Relaxed structures: Cu3PS4

The P and Cu atoms of Cu3PS4 were arranged in different patterns on the sites that they share. All patterns used one cell of 16 atoms with 8 of these sites, and the atoms and the lattice relaxed.

Cu3PS4 (Pc), unstable to distortion according to a learned potential, relaxed in r2SCAN (VASP):
{"group": "Pc", "cell": {"a": 6.002, "b": 7.078, "c": 6.732, "beta": 93.6}, "sites": [["Cu", "2a", 0.4207, 0.3668, 0.3347], ["Cu", "2a", 0.8818, 0.1188, 0.1574], ["Cu", "2a", 0.8939, 0.3801, 0.6566], ["P", "2a", 0.4007, 0.1406, 0.8051], ["S", "2a", 0.2661, 0.1022, 0.1777], ["S", "2a", 0.2791, 0.3766, 0.6501], ["S", "2a", 0.7514, 0.1316, 0.8267], ["S", "2a", 0.7905, 0.3721, 0.332]]}

Cu3PS4 (Pc), unstable to distortion according to a learned potential, relaxed in PBEsol (VASP):
{"group": "Pc", "cell": {"a": 5.949, "b": 6.991, "c": 6.694, "beta": 93.25}, "sites": [["Cu", "2a", 0.4197, 0.3652, 0.3321], ["Cu", "2a", 0.8818, 0.1177, 0.1557], ["Cu", "2a", 0.8965, 0.3784, 0.6567], ["P", "2a", 0.3974, 0.1462, 0.8117], ["S", "2a", 0.2652, 0.1016, 0.1781], ["S", "2a", 0.2785, 0.3828, 0.6443], ["S", "2a", 0.7546, 0.1319, 0.8287], ["S", "2a", 0.7904, 0.3722, 0.3328]]}

Cu3PS4 (Pm), relaxed in PBEsol (VASP):
{"group": "Pm", "cell": {"a": 5.871, "b": 3.92, "c": 5.917, "beta": 91.18}, "sites": [["Cu", "1a", 0.1049, 0, 0.66], ["Cu", "1b", 0.1158, 0.5, 0.1661], ["Cu", "1b", 0.5845, 0.5, 0.8209], ["P", "1a", 0.6108, 0, 0.3248], ["S", "1a", 0.2508, 0, 0.3099], ["S", "1a", 0.7183, 0, 0.6646], ["S", "1b", 0.2076, 0.5, 0.8051], ["S", "1b", 0.7234, 0.5, 0.1889]]}

Cu3PS4 (P21), relaxed in PBEsol (VASP):
{"group": "P2_1", "cell": {"a": 6.203, "b": 6.359, "c": 7.035, "beta": 90.07}, "sites": [["Cu", "2a", 0.0969, 0.5997, 0.1309], ["Cu", "2a", 0.4191, 0.0955, 0.6134], ["Cu", "2a", 0.4215, 0.0735, 0.1261], ["P", "2a", 0.0855, 0.6282, 0.6407], ["S", "2a", 0.0771, 0.2138, 0.6051], ["S", "2a", 0.0898, 0.2384, 0.1238], ["S", "2a", 0.4033, 0.7413, 0.6325], ["S", "2a", 0.4308, 0.7256, 0.1273]]}
